Relaxed structures from a DFT study of H on O's site in BaTiO3 (R3m)

They can include metastable forms and reference structures, such as a clean host or a free molecule. Learned potentials proposed many of the starting structures, and made any amorphous part.

A periodic cell (Ba12HO35Ti12, charge +1), relaxed in r2SCAN:
60
Lattice="-5.6797 6.5584 -4.6628 2.8399 8.198 4.6628 5.6797 6.5584 -4.6628" pbc="T T T"
O -2.833 9.803 -6.903
O 2.848 9.813 -6.897
O -1.376 12.315 -6.898
O 1.426 12.302 -6.917
O 0.004 14.747 -6.895
O 1.414 17.222 -6.903
Ti -0.025 13.128 -5.888
Ba 0 6.58 -4.654
Ba -2.827 11.482 -4.67
O -2.829 6.517 -4.559
O 2.838 6.529 -4.567
O -4.253 9.009 -4.59
O -1.386 9.035 -4.571
O 1.399 9.037 -4.572
O 0.007 11.458 -4.572
Ba 2.843 11.476 -4.633
O -1.439 13.944 -4.584
O 1.445 13.943 -4.575
O 4.237 13.949 -4.574
O 2.832 16.364 -4.574
O 1.395 18.868 -4.576
O 4.292 9.038 -4.542
Ti 0.003 9.83 -3.588
Ti 5.751 9.784 -3.618
Ti 2.828 14.75 -3.583
Ti -2.931 4.968 -3.51
Ba -0.009 3.28 -2.317
Ba -2.821 8.195 -2.32
Ba 2.835 8.202 -2.327
Ba -0.029 13.129 -2.331
Ba 5.661 13.119 -2.322
Ba 2.837 18.031 -2.333
O -1.385 5.745 -2.238
O 1.401 5.744 -2.242
O 0.005 8.171 -2.235
H 4.264 10.65 -2.247
O -1.453 10.68 -2.235
O 1.479 10.669 -2.233
O -2.849 13.089 -2.245
O 2.865 13.056 -2.233
O -1.394 15.585 -2.241
O 1.404 15.576 -2.246
O 4.282 15.59 -2.24
Ti -2.856 11.471 -1.254
Ti 0.004 16.383 -1.269
Ti 5.664 16.393 -1.256
Ti -0.001 6.556 -1.248
Ti 2.688 11.557 -1.11
Ba -0.031 9.832 0.013
Ba 5.668 9.837 0.008
Ba 8.499 14.745 -0.003
O -0.001 4.875 0.128
O 1.447 7.394 0.094
O 2.86 9.816 0.07
O -1.387 12.318 0.1
O 1.429 12.287 0.069
O 4.287 12.288 0.073
Ti 2.826 8.196 1.08
Ti 5.671 13.11 1.074
O 1.399 9.037 2.418

A periodic cell (Ba26HO77Ti26, charge +1), relaxed in r2SCAN:
130
Lattice="-2.8399 11.4772 -4.6628 -8.5196 -1.6396 -9.3255 -5.6797 6.5584 9.3255" pbc="T T T"
O -9.922 4.111 -11.543
O -9.972 9.049 -11.548
Ti -11.366 9.841 -10.563
Ba -8.526 8.198 -9.312
O -8.537 3.24 -9.18
O -9.971 5.754 -9.213
O -11.366 8.176 -9.219
O -12.808 10.673 -9.216
O -9.921 10.674 -9.217
O -7.126 10.672 -9.214
O -14.183 13.099 -9.244
Ti -8.443 1.591 -8.266
Ti -11.364 6.568 -8.239
Ti -8.53 11.475 -8.235
Ba -8.529 4.923 -6.977
Ba -11.365 9.839 -6.981
Ba -5.696 9.828 -6.974
O -8.536 0.008 -6.883
H -9.974 2.475 -6.87
O -7.118 2.465 -6.885
O -11.341 4.853 -6.876
O -5.694 4.885 -6.887
O -12.811 7.383 -6.878
O -9.926 7.392 -6.884
O -7.133 7.385 -6.886
O -8.525 9.809 -6.886
O -12.759 12.312 -6.885
O -9.964 12.311 -6.885
Ti -5.689 3.278 -5.903
Ti -8.527 8.196 -5.902
Ti -11.363 13.113 -5.903
Ti -11.517 3.367 -5.748
Ba -5.684 6.558 -4.652
Ba -8.523 1.638 -4.635
O -5.687 1.612 -4.554
O -9.915 4.085 -4.582
O -7.127 4.107 -4.558
O -4.244 4.112 -4.556
O -8.529 6.523 -4.555
Ba -11.367 6.583 -4.645
O -12.764 9.034 -4.555
O -9.968 9.03 -4.554
O -7.08 9.031 -4.554
O -4.287 9.033 -4.553
Ba -14.204 11.477 -4.647
O -11.364 11.451 -4.551
Ba -8.525 11.472 -4.648
O -5.679 11.452 -4.557
Ba -2.844 11.46 -4.643
O -15.598 13.95 -4.552
O -12.804 13.949 -4.551
O -9.914 13.952 -4.551
Ti -8.513 4.913 -3.575
Ti -2.843 4.924 -3.569
Ti -11.363 9.838 -3.57
Ti -5.685 9.837 -3.572
Ti -14.198 14.753 -3.575
Ba -11.362 3.272 -2.296
Ba -5.684 3.281 -2.32
Ba -14.203 8.213 -2.321
Ba -8.516 8.197 -2.321
Ba -2.844 8.199 -2.317
Ba -11.366 13.112 -2.318
Ba -5.69 13.114 -2.311
O -4.226 0.837 -2.216
O -2.836 3.245 -2.213
O -8.524 3.25 -2.222
O -12.753 5.745 -2.228
O -9.96 5.737 -2.24
O -7.078 5.747 -2.227
O -4.282 5.747 -2.216
O -11.358 8.164 -2.227
O -5.679 8.169 -2.222
O -12.811 10.666 -2.211
O -9.921 10.671 -2.224
O -7.126 10.675 -2.224
O -4.237 10.681 -2.221
O -14.207 13.091 -2.218
O -8.524 13.093 -2.221
O -12.756 15.587 -2.223
Ti -11.341 6.544 -1.258
Ti -2.866 1.651 -1.218
Ti -5.678 6.556 -1.242
Ti -14.207 11.483 -1.236
Ti -8.526 11.474 -1.241
Ba -8.517 4.917 0.011
Ba -2.842 4.922 0.031
Ba -11.354 9.844 0.007
Ba -5.686 9.838 0.01
Ba -8.549 14.742 0.025
O -4.279 2.469 0.106
O -1.396 2.483 0.141
O -11.357 4.89 0.107
O -5.679 4.89 0.118
O -12.782 7.374 0.086
O -9.917 7.388 0.102
O -7.129 7.392 0.108
O -4.242 7.392 0.116
O -8.526 9.813 0.108
O -12.764 12.309 0.111
O -9.974 12.308 0.109
O -7.08 12.319 0.109
O -11.367 14.73 0.108
Ti -5.69 3.274 1.092
Ti -8.524 8.196 1.086
Ti -11.373 13.114 1.093
Ti -5.684 13.113 1.089
Ba -5.711 6.575 2.34
Ba -8.528 11.477 2.346
O -7.116 4.116 2.449
O -4.194 4.108 2.448
Ba -11.348 6.55 2.352
O -8.525 6.531 2.444
O -9.987 9.029 2.435
O -7.085 9.036 2.444
O -5.685 11.453 2.435
O -9.919 13.95 2.442
O -7.124 13.956 2.431
O -8.522 16.37 2.439
Ti -8.531 4.912 3.424
Ti -5.69 9.849 3.42
Ti -8.525 14.752 3.423
Ba -8.54 8.208 4.673
O -4.275 5.742 4.762
O -7.073 5.758 4.786
O -5.687 8.16 4.783
O -7.128 10.668 4.775
O -8.523 13.09 4.771
Ti -5.763 6.602 5.82
O -7.104 7.386 7.101

A periodic cell (Ba12HO35Ti12, net moment 1 μB), relaxed in HSE06:
60
Lattice="-5.6797 6.5584 -4.6628 2.8399 8.198 4.6628 5.6797 6.5584 -4.6628" pbc="T T T"
O -2.853 9.804 -6.892
O 2.849 9.815 -6.872
O -1.383 12.321 -6.884
O 1.388 12.331 -6.882
O -0.016 14.747 -6.883
O 1.416 17.217 -6.886
Ti -0.008 13.121 -5.941
Ba -2.824 11.48 -4.675
Ba 2.846 11.47 -4.653
Ba 0.015 16.377 -4.656
O -2.844 6.546 -4.555
O -4.268 9.021 -4.575
O -1.377 9.039 -4.555
O 1.397 9.032 -4.562
O 0.01 11.44 -4.561
O -1.439 13.931 -4.554
O 1.453 13.968 -4.58
O 4.25 13.969 -4.592
O 2.84 16.41 -4.584
O 2.824 6.512 -4.541
O 4.3 9.042 -4.511
Ti 0.018 9.837 -3.622
Ti 5.755 9.787 -3.637
Ti 2.836 14.665 -3.57
Ba 2.837 18.027 -2.359
Ba -2.82 8.188 -2.322
Ba 2.829 8.184 -2.335
O 1.476 10.66 -2.256
H 4.26 10.667 -2.253
Ba -0.01 13.099 -2.342
Ba 5.682 13.121 -2.342
O 2.851 13.216 -2.327
O 1.379 5.74 -2.224
O -1.386 5.761 -2.214
O 0.014 8.151 -2.227
O -1.46 10.673 -2.226
O -2.848 13.062 -2.209
O -1.377 15.585 -2.219
O 1.381 15.618 -2.245
O 4.315 15.624 -2.226
Ti -0.011 6.562 -1.278
Ti -2.849 11.412 -1.258
Ti 0.006 16.377 -1.289
Ti 5.676 16.405 -1.28
Ti 2.749 11.491 -1.135
Ba -0.026 9.827 -0.007
Ba 2.833 14.769 -0.025
O -0.01 4.862 0.148
O 1.459 7.383 0.115
O 2.847 9.76 0.129
O -1.383 12.333 0.119
O 1.361 12.348 0.124
O 4.29 12.291 0.064
O 7.046 12.321 0.114
Ti 2.837 8.167 1.067
Ti -0.026 13.137 1.066
Ti 5.67 13.106 1.055
Ba 2.829 11.472 2.322
O 1.392 9.037 2.456
Ba 2.827 8.167 4.639

A periodic cell (Ba12HO35Ti12, net moment 1 μB), relaxed in DD-RSH-CAM:
60
Lattice="-5.6797 6.5584 -4.6628 2.8399 8.198 4.6628 5.6797 6.5584 -4.6628" pbc="T T T"
O -2.856 9.8 -6.888
O 2.85 9.805 -6.865
O -1.375 12.324 -6.886
O 1.384 12.33 -6.886
O -0.011 14.737 -6.887
O 1.423 17.216 -6.889
Ti -0.004 13.121 -5.947
Ba -2.819 11.477 -4.682
Ba 2.843 11.474 -4.663
O -4.266 9.02 -4.575
O 1.397 9.037 -4.558
O 0.011 11.436 -4.561
O -1.447 13.936 -4.553
O 1.454 13.97 -4.585
O 4.242 13.971 -4.587
Ba 0.023 16.373 -4.65
O 2.839 16.406 -4.586
O -2.843 6.536 -4.547
O 2.823 6.502 -4.537
O -1.36 9.045 -4.549
O 4.312 9.044 -4.512
Ti 0.03 9.847 -3.618
Ti 5.761 9.784 -3.641
Ti 2.83 14.665 -3.575
Ba 2.833 18.022 -2.366
Ba -2.815 8.19 -2.326
Ba 2.829 8.179 -2.34
O 1.468 10.661 -2.257
H 4.262 10.665 -2.253
Ba -0.009 13.107 -2.348
Ba 5.686 13.128 -2.348
O 2.846 13.226 -2.33
O 1.376 5.744 -2.222
O -1.379 5.764 -2.209
O 0.016 8.145 -2.223
O -1.465 10.679 -2.222
O -2.85 13.055 -2.211
O -1.374 15.586 -2.215
O 1.372 15.624 -2.237
O 4.318 15.626 -2.226
Ti -0.007 6.564 -1.282
Ti -2.85 11.41 -1.262
Ti 0.001 16.384 -1.286
Ti 5.671 16.403 -1.28
Ti 2.743 11.496 -1.127
Ba -0.026 9.825 -0.008
Ba 2.835 14.775 -0.03
O -0.005 4.851 0.148
O 1.464 7.381 0.119
O 2.844 9.753 0.137
O -1.381 12.336 0.124
O 1.354 12.349 0.135
O 4.286 12.296 0.066
O 7.033 12.323 0.114
Ti 2.837 8.168 1.065
Ti -0.029 13.138 1.065
Ti 5.663 13.102 1.051
Ba 2.83 11.469 2.321
O 1.383 9.037 2.461
Ba 2.824 8.165 4.628

A periodic cell (Ba12HO35Ti12, charge +1), relaxed in HSE06:
60
Lattice="-5.6797 6.5584 -4.6628 2.8399 8.198 4.6628 5.6797 6.5584 -4.6628" pbc="T T T"
O -2.835 9.793 -6.897
O 2.843 9.803 -6.883
O -1.364 12.323 -6.888
O 1.416 12.307 -6.915
O 0.001 14.737 -6.885
O 1.418 17.225 -6.888
Ti -0.023 13.128 -5.923
Ba 0.001 6.577 -4.658
Ba 0.007 16.393 -4.66
O 2.834 6.515 -4.555
O -4.257 9.009 -4.586
O -1.38 9.038 -4.559
O 1.389 9.041 -4.556
O 0.005 11.446 -4.562
Ba 2.838 11.475 -4.642
O 1.456 13.946 -4.561
O 4.232 13.953 -4.556
O 2.84 16.358 -4.56
O -2.836 6.506 -4.548
O 4.303 9.046 -4.519
Ti -0.004 9.831 -3.618
Ti 5.762 9.786 -3.643
Ti 2.829 14.756 -3.618
Ba -0.013 3.28 -2.327
Ba -2.822 8.198 -2.324
Ba 2.823 8.193 -2.34
Ba -0.026 13.124 -2.347
Ba 5.678 13.125 -2.335
Ba 2.832 18.028 -2.339
O -1.381 5.749 -2.223
O 1.391 5.744 -2.227
O -0.001 8.158 -2.223
O -1.46 10.684 -2.22
O 1.494 10.672 -2.216
H 4.236 10.663 -2.212
O 2.87 13.041 -2.216
O -2.844 13.077 -2.234
O -1.38 15.588 -2.236
O 1.4 15.575 -2.229
O 4.294 15.596 -2.225
Ti -0.004 6.553 -1.28
Ti -2.859 11.47 -1.289
Ti 0.009 16.385 -1.301
Ti 5.67 16.397 -1.28
Ti 2.662 11.572 -1.115
Ba 2.851 4.927 -0.016
Ba -0.024 9.829 0.001
Ba 8.489 14.748 -0.026
O -0.004 4.866 0.143
O 1.459 7.403 0.104
O 4.236 7.395 0.086
O 2.868 9.806 0.081
O -1.382 12.324 0.114
O 1.42 12.29 0.084
O 4.297 12.285 0.079
O 7.067 12.315 0.101
Ti 2.827 8.199 1.049
Ti 5.67 13.108 1.043
Ti -0.093 13.165 1.12
O 1.393 9.046 2.432

A periodic cell (Ba12HO35Ti12, atomic moments summing to 0.9 μB), relaxed in HSE06:
60
Lattice="-5.6797 6.5584 -4.6628 2.8399 8.198 4.6628 5.6797 6.5584 -4.6628" pbc="T T T"
O -2.85 9.81 -6.896
O 2.847 9.816 -6.876
O -1.384 12.318 -6.895
O 1.388 12.327 -6.89
O -0.019 14.748 -6.893
O 1.411 17.22 -6.894
Ti -0.012 13.122 -5.928
Ba -2.829 11.481 -4.671
O -2.842 6.55 -4.562
O -4.268 9.022 -4.579
O -1.377 9.04 -4.557
O 1.396 9.032 -4.566
O 0.007 11.442 -4.568
Ba 2.841 11.472 -4.645
O -1.437 13.93 -4.565
O 1.452 13.965 -4.586
O 4.253 13.965 -4.597
Ba 0.016 16.374 -4.644
O 2.842 16.409 -4.59
O 2.826 6.516 -4.548
O 4.296 9.045 -4.52
Ti 0.019 9.839 -3.609
Ti 5.752 9.788 -3.632
Ti 2.835 14.662 -3.556
Ba -2.823 8.192 -2.314
Ba 2.823 8.186 -2.331
O 1.478 10.665 -2.253
Ba -0.005 13.106 -2.341
Ba 5.68 13.123 -2.335
O 2.854 13.2 -2.319
Ba 2.838 18.022 -2.35
O 1.382 5.74 -2.23
O -1.389 5.76 -2.219
O 0.012 8.157 -2.233
O -1.454 10.677 -2.235
H 4.256 10.666 -2.242
O -2.845 13.069 -2.222
O -1.379 15.584 -2.223
O 1.39 15.614 -2.248
O 4.312 15.619 -2.232
Ti -0.012 6.565 -1.27
Ti 0.011 16.374 -1.28
Ti 5.673 16.401 -1.268
Ti -2.849 11.414 -1.247
Ti 2.753 11.487 -1.131
Ba -0.023 9.826 0.003
Ba 2.841 14.764 -0.011
O -0.015 4.866 0.139
O 1.454 7.383 0.109
O 2.85 9.767 0.12
O -1.384 12.334 0.11
O 1.368 12.341 0.119
O 4.287 12.284 0.056
O 7.05 12.32 0.106
Ti 2.833 8.171 1.074
Ti -0.021 13.131 1.076
Ti 5.669 13.105 1.062
Ba 2.832 11.472 2.33
O 1.393 9.035 2.451
Ba 2.825 8.173 4.643

A periodic cell (Ba12HO35Ti12, charge +1), relaxed in DD-RSH-CAM:
60
Lattice="-5.6797 6.5584 -4.6628 2.8399 8.198 4.6628 5.6797 6.5584 -4.6628" pbc="T T T"
O -2.842 9.791 -6.903
O 2.83 9.805 -6.885
O -1.366 12.326 -6.886
O 1.417 12.307 -6.909
O -0.001 14.728 -6.892
O 1.418 17.228 -6.891
Ti -0.018 13.126 -5.926
Ba -0.002 6.58 -4.66
Ba -2.823 11.486 -4.684
O -2.833 6.496 -4.552
O 2.842 6.496 -4.564
O -4.253 9.015 -4.585
O -1.363 9.037 -4.559
O 0.024 11.441 -4.56
Ba 2.849 11.472 -4.641
O 1.467 13.944 -4.552
O -1.44 13.951 -4.574
O 2.843 16.35 -4.555
O 1.398 9.041 -4.547
O 4.323 9.041 -4.526
O 4.23 13.953 -4.545
Ti 0.002 9.833 -3.62
Ti 5.771 9.787 -3.644
Ti 2.834 14.759 -3.609
Ba -0.011 3.28 -2.328
Ba -2.816 8.197 -2.327
Ba 2.833 8.192 -2.343
Ba -0.036 13.12 -2.346
Ba 5.674 13.119 -2.349
Ba 2.83 18.029 -2.337
O -1.387 5.762 -2.218
O 1.375 5.759 -2.23
O -0.012 8.162 -2.223
O -1.476 10.697 -2.23
O 1.491 10.68 -2.204
H 4.231 10.663 -2.213
O 2.867 13.042 -2.197
O -2.858 13.083 -2.227
O -1.383 15.595 -2.236
O 1.387 15.58 -2.236
O 4.287 15.607 -2.22
Ti -0.007 6.559 -1.278
Ti -2.861 11.474 -1.29
Ti 0.002 16.391 -1.302
Ti 5.668 16.402 -1.285
Ti 2.66 11.573 -1.103
Ba -0.033 9.825 -0.003
Ba 5.679 9.833 -0.008
O 0.009 4.856 0.132
O 1.473 7.402 0.105
O 2.87 9.8 0.087
O -1.375 12.317 0.117
O 1.411 12.289 0.09
O 4.301 12.282 0.084
O 7.062 12.307 0.1
Ti 2.834 8.198 1.049
Ti 5.671 13.1 1.043
Ti -0.094 13.165 1.121
O 1.376 9.052 2.419
Ba 2.811 8.187 4.631

A periodic cell (Ba12HO35Ti12, atomic moments summing to 0.9 μB), relaxed in DD-RSH-CAM:
60
Lattice="-5.6797 6.5584 -4.6628 2.8399 8.198 4.6628 5.6797 6.5584 -4.6628" pbc="T T T"
O -2.861 9.809 -6.893
O 2.834 9.819 -6.868
O -1.396 12.326 -6.89
O 1.368 12.332 -6.901
O -0.025 14.743 -6.891
O 1.408 17.224 -6.891
Ti -0.012 13.119 -5.934
Ba -2.823 11.479 -4.671
Ba 2.842 11.474 -4.656
O -2.83 6.532 -4.561
O 2.836 6.496 -4.554
O -4.262 9.023 -4.574
O -1.358 9.037 -4.561
O 1.403 9.032 -4.558
O 0.021 11.439 -4.571
O -1.442 13.934 -4.557
O 1.465 13.958 -4.587
O 4.252 13.964 -4.588
Ba 0.02 16.371 -4.646
O 2.852 16.407 -4.596
O 4.312 9.039 -4.523
Ti 0.029 9.844 -3.607
Ti 5.761 9.786 -3.63
Ti 2.84 14.668 -3.562
Ba 2.838 18.024 -2.353
Ba -2.821 8.191 -2.32
Ba 2.828 8.18 -2.332
O 1.458 10.665 -2.263
H 4.26 10.661 -2.256
Ba -0.004 13.105 -2.339
Ba 5.689 13.123 -2.339
O 2.86 13.222 -2.317
O 1.367 15.625 -2.261
O -1.398 5.77 -2.214
O 1.365 5.755 -2.235
O -0.004 8.159 -2.228
O -1.475 10.688 -2.246
O -2.858 13.076 -2.213
O -1.385 15.592 -2.218
O 4.305 15.631 -2.234
Ti -0.014 6.567 -1.27
Ti 0.005 16.381 -1.277
Ti 5.669 16.404 -1.271
Ti -2.85 11.415 -1.247
Ti 2.753 11.49 -1.121
Ba -0.021 9.827 -0.003
Ba 2.839 14.768 -0.018
O -0.002 4.854 0.137
O 1.464 7.378 0.111
O 2.847 9.756 0.133
O -1.37 12.321 0.107
O 1.367 12.339 0.145
O 4.298 12.281 0.065
O 7.05 12.311 0.113
Ti 2.837 8.166 1.08
Ti -0.022 13.131 1.077
Ti 5.673 13.097 1.064
Ba 2.834 11.47 2.332
O 1.377 9.042 2.443
Ba 2.828 8.168 4.639
